Trigonal InAlO3 from first principles

InAlO3 was modelled from GaAlO3 (R3c; itself made from Al2O3 by substitution) by rearranging the Al and Ga atoms into a pattern of space group R-3, then replacing Ga by In.

Method
VASP relaxed the cell in PBE, with PBE PAW potentials (O, Al, In_d), a 520 eV cutoff, Gaussian smearing of 0.02 eV. That geometry also served for the hybrid HSE06@PBE (GPAW). A copy was also relaxed with the machine-learned potential MACE-MPA-0+D3(BJ).

Computing times, on virtual CPUs of a shared server
Method | k-points | One run
PBE (VASP) | 6×6×6 | not given
SCAN (VASP) | 6×6×6 | not given
HSE06@PBE (GPAW) | 4×4×4 | 9.7 min on 4 CPUs
MACE-MPA-0+D3(BJ) | n/a | under 1 s on 1 CPU
One run is the wall time to compute the 10-atom cell from scratch, at fixed geometry with those k-points, plus any analysis of its bands, orbitals and charges, which differs between methods.

In PBE, the valence edge lies off the points of symmetry and was only roughly located, which at times puts the hole mass 10% or more off.

Properties
Property | Method and value
Band gap (eV) | PBE gives 2.40, HSE06@PBE gives 3.96
Formation energy (eV/atom) | PBE gives −2.242, MACE-MPA-0+D3(BJ) gives −2.481
Volume per atom (Å³) | PBE gives 10.88, MACE-MPA-0+D3(BJ) gives 10.62
Bulk modulus (GPa) | MACE-MPA-0+D3(BJ) gives 197
Harmonic-mean electron mass (m_e) | PBE gives 0.259
Harmonic-mean hole mass (m_e) | PBE gives 1.94

In PBE the gap is indirect; the valence edge is mainly O p; the conduction edge is mainly In s and O s.

Stability
At 0 K, MACE-MPA-0+D3(BJ) finds no imaginary vibration in a supercell of 80 atoms.

Structure
The crystal is trigonal (R-3). Its primitive cell in extended XYZ format, in Å:
10
Lattice="4.7304 0 2.9757 4.7304 -2.5771 -1.4879 4.7304 2.5771 -1.4879" pbc="T T T"
O 6.066 -0.825 -1.672
O 8.204 1.11 -1.594
O 6.066 -0.961 1.68
O 6.066 2.01 0.121
O 8.204 -1.861 -0.035
O 8.204 0.975 1.758
Al 12.038 0.075 0.043
Al 2.232 0.075 0.043
In 5.209 0.075 0.043
In 9.061 0.075 0.043